Computed properties of LuV2O6 (C2/m)

This crystal was modelled from ScV2O6 (Cm) by replacing Sc by Lu.

r2SCAN: meta-GGA DFT (VASP), gave the structure
PBEsol: plane-wave DFT (GPAW), relaxed for itself
SevenNet-0: machine-learned potential, relaxed for itself

Computing times, on virtual CPUs of a shared AMD EPYC server
Method | k-points | One run
r2SCAN (VASP) | 10×10×5 | not given
r2SCAN (GPAW) | 10×10×5 | 33 min on 8 CPUs
PBEsol (GPAW) | 10×10×5 | 12 min on 8 CPUs
HSE06 (VASP) | 6×6×3 | not given
SevenNet-0 | n/a | under 1 s on 1 CPU
One run is the wall time to compute the 9-atom cell from scratch, at fixed geometry with those k-points, plus any analysis of its bands, orbitals and charges, which differs between methods.

A machine-learned potential finds that this structure, once disturbed, distorts and gains at least 13 meV per atom. The density of states is a broadened average over interpolated bands, and can be 20% or more from the value at the Fermi level itself. The spins were started parallel, and another order may lie lower.

The crystal is monoclinic (C2/m). Its primitive cell in extended XYZ format, in Å:
9
Lattice="5.0874 -1.8035 -0.205 5.0874 1.8035 -0.205 -1.2535 0 6.8252" pbc="T T T"
O 8.957 0 1.501
O 7.178 0 3.984
O 6.285 0 0.637
O 2.778 0 5.998
O 1.885 0 2.65
O 0.106 0 5.134
Lu 0.071 0 0.11
V 7.391 0 2.03
V 1.672 0 4.605

Property | Method and value
Formation energy (eV/atom) | r2SCAN gives −2.987, PBEsol gives −2.703
Spin moment per atom (μB) | r2SCAN gives 0.11, PBEsol gives 0.11
Volume per atom (Å³) | r2SCAN gives 13.81, PBEsol gives 14.04, SevenNet-0 gives 15.06
Bulk modulus (GPa) | SevenNet-0 gives 105
Density of states at E_F (states/eV per atom) | r2SCAN gives 0.48, PBEsol gives 0.49

It has no band gap in r2SCAN, and the states at the Fermi level are mainly V d. PBEsol+DMFT in the program w2dynamics has no result, as its self-consistent loop didn't settle.

At 0 K, SevenNet-0 finds it unstable, with imaginary vibration at the zone centre (down to 144i cm⁻¹).